Relaxed structures: Zr3NO

In Zr3NO, every N atom was replaced by C or P. Each began in the structure of Zr3NO, and the atoms and the lattice relaxed within its symmetry.

Zr3NO (R-3), relaxed in MS0 (VASP):
{"group": "R-3", "cell": {"a": 5.639, "c": 15.687}, "sites": [["N", "6c", 0, 0, 0.163], ["O", "6c", 0, 0, 0.3388], ["Zr", "18f", 0.003, 0.3404, 0.4183]]}

Zr3CO (R-3), relaxed in PBEsol (VASP):
{"group": "R-3", "cell": {"a": 5.653, "c": 15.747}, "sites": [["C", "6c", 0, 0, 0.1616], ["O", "6c", 0, 0, 0.3385], ["Zr", "18f", 0.0002, 0.6736, 0.2482]]}

Zr3CO (R-3), relaxed in MS0 (VASP):
{"group": "R-3", "cell": {"a": 5.699, "c": 15.858}, "sites": [["C", "6c", 0, 0, 0.1619], ["O", "6c", 0, 0, 0.3387], ["Zr", "18f", 0.0006, 0.6733, 0.7522]]}

Zr3PO (R-3), relaxed in PBEsol (VASP):
{"group": "R-3", "cell": {"a": 5.861, "c": 17.054}, "sites": [["O", "6c", 0, 0, 0.3379], ["P", "6c", 0, 0, 0.1612], ["Zr", "18f", 0, 0.3451, 0.0733]]}

Zr3PO (R-3), relaxed in MS0 (VASP):
{"group": "R-3", "cell": {"a": 5.917, "c": 17.2}, "sites": [["O", "6c", 0, 0, 0.3386], ["P", "6c", 0, 0, 0.1618], ["Zr", "18f", 0.0001, 0.6572, 0.9273]]}

Zr3CO (R-3), held on the lattice of Zr3NO, relaxed in r2SCAN (VASP):
{"group": "R-3", "cell": {"a": 5.643, "c": 15.705}, "sites": [["C", "6c", 0, 0, 0.1619], ["O", "6c", 0, 0, 0.3383], ["Zr", "18f", 0.0001, 0.6725, 0.2482]]}

Zr3CO (R-3), held on the lattice of Zr3NO, relaxed in PBEsol (VASP):
{"group": "R-3", "cell": {"a": 5.589, "c": 15.609}, "sites": [["C", "6c", 0, 0, 0.1617], ["O", "6c", 0, 0, 0.3382], ["Zr", "18f", 0.0006, 0.3277, 0.2485]]}

Zr3CO (R-3), held on the lattice of Zr3NO, relaxed in MS0 (VASP):
{"group": "R-3", "cell": {"a": 5.639, "c": 15.687}, "sites": [["C", "6c", 0, 0, 0.1619], ["O", "6c", 0, 0, 0.3385], ["Zr", "18f", 0.0001, 0.6724, 0.7519]]}
